Relaxed structures: LiZrTa

Films of LiZrTa with (10-10) faces were cut to different thicknesses. Each has the bulk's composition, and bare surfaces. The in-plane lattice was held at the bulk's, and all atoms relaxed.

The (10-10) surface of LiZrTa (P63/mmc), 4.1 Å film, relaxed in PBE:
6
Lattice="4.758 0 0 0 5.5594 0 0 0 15.7472" pbc="T T F"
Li 0 1.39 5.815
Zr 0 4.17 7.077
Ta 2.379 0 7.874
Ta 2.379 2.78 7.874
Zr 0 1.39 8.67
Li 0 4.17 9.932

The (10-10) surface of LiZrTa (P63/mmc), 8.2 Å film, relaxed in PBE:
12
Lattice="4.758 0 0 0 5.5594 0 0 0 19.868" pbc="T T F"
Li 0 1.39 6.04
Zr 0 4.17 6.95
Ta 2.379 0.035 7.789
Ta 2.379 2.744 7.789
Zr 0 1.39 9.18
Li 0 4.17 9.518
Li 2.379 1.39 10.35
Zr 2.379 4.17 10.688
Ta 0 2.815 12.079
Ta 0 5.524 12.079
Zr 2.379 1.39 12.918
Li 2.379 4.17 13.828

The (10-10) surface of LiZrTa (P63/mmc), 12.4 Å film, relaxed in PBE:
18
Lattice="4.758 0 0 0 5.5594 0 0 0 23.9888" pbc="T T F"
Li 0 1.39 6.03
Zr 0 4.17 6.921
Ta 2.379 0.028 7.819
Ta 2.379 2.751 7.819
Zr 0 1.39 9.098
Li 0 4.17 9.462
Li 2.379 1.39 10.579
Zr 2.379 4.17 10.556
Ta 0 0 11.994
Ta 0 2.78 11.994
Zr 2.379 1.39 13.433
Li 2.379 4.17 13.409
Li 0 1.39 14.527
Zr 0 4.17 14.891
Ta 2.379 2.808 16.17
Ta 2.379 5.531 16.17
Zr 0 1.39 17.068
Li 0 4.17 17.958

The (10-10) surface of LiZrTa (P63/mmc), 16.5 Å film, relaxed in PBE:
24
Lattice="4.758 0 0 0 5.5594 0 0 0 28.1095" pbc="T T F"
Li 0 1.39 6.042
Zr 0 4.17 6.966
Ta 2.379 0.04 7.822
Ta 2.379 2.74 7.822
Zr 0 1.39 9.129
Li 0 4.17 9.508
Li 2.379 1.39 10.51
Zr 2.379 4.17 10.546
Ta 0 2.842 12.083
Ta 0 5.497 12.083
Zr 2.379 1.39 13.234
Li 2.379 4.17 13.361
Li 0 1.39 14.748
Zr 0 4.17 14.876
Ta 2.379 0.062 16.027
Ta 2.379 2.717 16.027
Zr 0 1.39 17.564
Li 0 4.17 17.6
Li 2.379 1.39 18.601
Zr 2.379 4.17 18.98
Ta 0 2.82 20.288
Ta 0 5.519 20.288
Zr 2.379 1.39 21.144
Li 2.379 4.17 22.067
